Crystal record: Hf4WSe5Te5 (P3m1)

This crystal was modelled from Hf4TaSe5Te5 (P3m1; itself made from HfSe2 by substitution) by replacing Ta by W.

Method
r2SCAN+rVV10: meta-GGA DFT (VASP), gave the structure
HSE06: hybrid DFT (VASP), at the r2SCAN+rVV10 geometry
rev-vdW-DF2: plane-wave DFT (VASP), relaxed for itself

Computing times, on virtual CPUs of a shared Intel Xeon server
Method | k-points | One run
r2SCAN+rVV10 (VASP) | 9×9×1 | 3.7 min on 8 CPUs
rev-vdW-DF2 (VASP) | 9×9×1 | 3.4 min on 12 CPUs
r2SCAN-L (VASP) | 9×9×1 | 4.9 min on 2 CPUs
LAK (VASP) | 9×9×1 | 62 min on 1 CPU
HSE06 (VASP) | 8×8×1 | 22 min on 16 CPUs
One run is the wall time to compute the 15-atom cell from scratch, at fixed geometry with those k-points, plus any analysis of its bands, orbitals and charges, which differs between methods. HSE06 (VASP) takes its exact exchange from every second k-point along each axis.

A machine-learned potential finds that this structure, once disturbed, distorts and gains at least 29 meV per atom. HSE06 tends to make a metal's bands too wide and its moments too large, so a GGA is often nearer to measurement. The density of states is a broadened average over interpolated bands, and can be 20% or more from the value at the Fermi level itself. The k-mesh alone can make changes of about 3% in the density of states, so its trend here is hardly resolved. A review of the runs doubts the density of states, as the average over energy may be far from the value at the Fermi level itself, and can even change the other way.

Structure
Trigonal, P3m1 (No. 156), with a = 3.785 Å, c = 32.548 Å
Se 1c (2/3, 1/3, 0.1478), 1b (1/3, 2/3, 0.0530), 1c (2/3, 1/3, 0.3502), 1c (2/3, 1/3, 0.5525), 1c (2/3, 1/3, 0.7508)
Te 1b (1/3, 2/3, 0.2510), 1b (1/3, 2/3, 0.4534), 1b (1/3, 2/3, 0.6558), 1c (2/3, 1/3, 0.9498), 1b (1/3, 2/3, 0.8466)
Hf 1a (0, 0, 0.0070), 1a (0, 0, 0.1938), 1a (0, 0, 0.3962), 1a (0, 0, 0.5986)
W 1a (0, 0, 0.7935)

Properties
Property | Method and value
Formation energy (eV/atom) | r2SCAN+rVV10 gives −0.987, rev-vdW-DF2 gives −0.844
Volume per atom (Å³) | r2SCAN+rVV10 gives 26.93, rev-vdW-DF2 gives 26.35
Density of states within 0.4 eV of E_F (states/eV per atom) | r2SCAN+rVV10 gives 0.28, HSE06 gives 0.17, rev-vdW-DF2 gives 0.35

It has no band gap in r2SCAN+rVV10, and the states at the Fermi level are mainly Hf d and W d. It has none in HSE06 either.